Relaxed structures: Ni2Sn

Films of Ni2Sn were cut with (10-10) or (11-20) faces. Each has the bulk's composition, and bare surfaces. The in-plane lattice was held at the bulk's, and all atoms relaxed.

Ni2Sn (P63/mmc), relaxed in PBEsol:
{"group": "P6_3/mmc", "cell": {"a": 4.232, "c": 5.203}, "sites": [["Ni", "2a", 0, 0, 0], ["Ni", "2c", "1/3", "2/3", 0.25], ["Sn", "2d", "1/3", "2/3", 0.75]]}

The (10-10) surface of Ni2Sn (P63/mmc), 11.0 Å film, relaxed in r2SCAN:
18
Lattice="4.2454 0 0 0 5.2255 0 0 0 22.7737" pbc="T T F"
Sn 0 3.919 6.322
Ni 0 1.306 6.597
Ni 2.123 0.016 7.706
Ni 2.123 2.597 7.706
Ni 0 3.919 8.82
Sn 0 1.306 8.982
Sn 2.123 3.919 10.063
Ni 2.123 1.306 10.275
Ni 0 0 11.387
Ni 0 2.613 11.387
Ni 2.123 3.919 12.499
Sn 2.123 1.306 12.71
Sn 0 3.919 13.791
Ni 0 1.306 13.954
Ni 2.123 2.628 15.068
Ni 2.123 5.21 15.068
Ni 0 3.919 16.176
Sn 0 1.306 16.451

The (10-10) surface of Ni2Sn (P63/mmc), 11.0 Å film, relaxed in PBEsol:
18
Lattice="4.2322 0 0 0 5.2032 0 0 0 22.7737" pbc="T T F"
Sn 0 3.902 6.332
Ni 0 1.301 6.612
Ni 2.116 0.02 7.717
Ni 2.116 2.582 7.717
Ni 0 3.902 8.82
Sn 0 1.301 8.994
Sn 2.116 3.902 10.062
Ni 2.116 1.301 10.284
Ni 0 0 11.387
Ni 0 2.602 11.387
Ni 2.116 3.902 12.49
Sn 2.116 1.301 12.711
Sn 0 3.902 13.78
Ni 0 1.301 13.953
Ni 2.116 2.622 15.057
Ni 2.116 5.183 15.057
Ni 0 3.902 16.162
Sn 0 1.301 16.442

The (11-20) surface of Ni2Sn (P63/mmc), 8.5 Å film, relaxed in r2SCAN:
24
Lattice="5.2255 0 0 0 7.3533 0 0 0 19.3482" pbc="T T F"
Sn 1.306 1.434 6.252
Sn 3.919 5.92 6.252
Ni 3.919 1.089 6.527
Ni 1.306 6.264 6.527
Ni 0 3.677 6.744
Ni 2.613 3.677 6.744
Ni 0 0 8.586
Ni 2.613 0 8.586
Ni 1.306 2.373 8.615
Sn 3.919 2.459 8.607
Sn 1.306 4.895 8.607
Ni 3.919 4.98 8.615
Sn 1.306 1.218 10.742
Ni 3.919 1.303 10.734
Ni 1.306 6.05 10.734
Sn 3.919 6.135 10.742
Ni 0 3.677 10.762
Ni 2.613 3.677 10.762
Ni 0 0 12.604
Ni 2.613 0 12.604
Ni 1.306 2.588 12.821
Ni 3.919 4.766 12.821
Sn 3.919 2.243 13.096
Sn 1.306 5.11 13.096

The (11-20) surface of Ni2Sn (P63/mmc), 8.5 Å film, relaxed in PBEsol:
24
Lattice="5.2032 0 0 0 7.3305 0 0 0 19.3482" pbc="T T F"
Sn 1.301 1.416 6.256
Sn 3.902 5.915 6.256
Ni 3.902 1.109 6.54
Ni 1.301 6.222 6.54
Ni 0 3.665 6.746
Ni 2.602 3.665 6.746
Ni 0 0 8.586
Ni 2.602 0 8.586
Ni 1.301 2.354 8.606
Sn 3.902 2.461 8.619
Sn 1.301 4.87 8.619
Ni 3.902 4.976 8.606
Sn 1.301 1.204 10.729
Ni 3.902 1.311 10.742
Ni 1.301 6.019 10.742
Sn 3.902 6.126 10.729
Ni 0 3.665 10.762
Ni 2.602 3.665 10.762
Ni 0 0 12.602
Ni 2.602 0 12.602
Ni 1.301 2.556 12.809
Ni 3.902 4.774 12.809
Sn 3.902 2.25 13.092
Sn 1.301 5.081 13.092
